Tetragonal ZrCoNi2 from first principles

ZrCoNi2 was built from TaCoNi2 (Amm2) by relaxing it anew from a structure of space group I4/mmm, then replacing Ta by Zr.

How was it computed?
The geometry is from PBEsol (Quantum ESPRESSO, 50 Ry cutoff) under symmetry constraints. Single-point runs followed with OFR2 (VASP). Values from the machine-learned potential SevenNet-l3i5 and r2SCAN (VASP) follow a separate relaxation.

Computing times, on virtual CPUs of a shared Intel Xeon server
Method | k-points | One run
PBEsol (Quantum ESPRESSO) | 15×15×15 | 2.9 min on 16 CPUs
r2SCAN (VASP) | 15×15×15 | not given
OFR2 (VASP) | 15×15×15 | not given
SevenNet-l3i5 | n/a | under 1 s on 1 CPU
PBEsol+DMFT (w2dynamics) | 18×18×18 | not given
One run is the wall time to compute the 4-atom cell from scratch, at fixed geometry with those k-points, plus any analysis of its bands, orbitals and charges, which differs between methods. DMFT's k-points and times are for primitive cells, which can have fewer atoms, and one run covers its bands and all the iterations of its loop.

The Fermi velocity is from interpolated bands, which at times puts it 10 to 20% too low. OFR2 is an orbital-free form of r2SCAN, made for metals, which takes the density's Laplacian in place of the kinetic energy density. The density of states is a broadened average over interpolated bands, and can be 20% or more from the value at the Fermi level itself. The spins were started parallel, and another order may lie lower.

Where are the atoms?
The crystal is tetragonal (I4/mmm). Its primitive cell in extended XYZ format, in Å:
4
Lattice="-1.8296 1.8296 3.7745 1.8296 -1.8296 3.7745 1.8296 1.8296 -3.7745" pbc="T T T"
Co 0 0 3.774
Ni 0 1.83 1.887
Ni 1.83 0 1.887
Zr 0 0 0

What does the calculation predict?
Property | Method and value
Formation energy (eV/atom) | PBEsol gives −0.279, SevenNet-l3i5 gives −0.324, r2SCAN gives −0.257
Spin moment per atom (μB) | PBEsol gives 0.31, r2SCAN gives 0.38, OFR2 gives 0.33
Volume per atom (Å³) | PBEsol gives 12.63, SevenNet-l3i5 gives 13.52, r2SCAN gives 13.04
Bulk modulus (GPa) | SevenNet-l3i5 gives 172
Density of states at E_F (states/eV per atom) | PBEsol gives 0.98, r2SCAN gives 0.48, OFR2 gives 0.66
Mean Fermi velocity (10⁵ m/s) | PBEsol gives 2.0, r2SCAN gives 3.7, OFR2 gives 2.7

It has no band gap in PBEsol, and the states at the Fermi level are mainly Co d and Ni d. Dynamical mean-field theory (PBEsol+DMFT in w2dynamics; U = 7.3 eV and J = 0.88 eV on Co d; U = 8.5 eV and J = 0.93 eV on Ni d) describes the paramagnet at 600 K. Such results depend on U and J. The paramagnet is a Fermi liquid. It has a mass enhancement of 1.8 and no large unscreened d moment.

What is known of its stability?
At 0 K, SevenNet-l3i5 finds no imaginary vibration in a supercell of 32 atoms.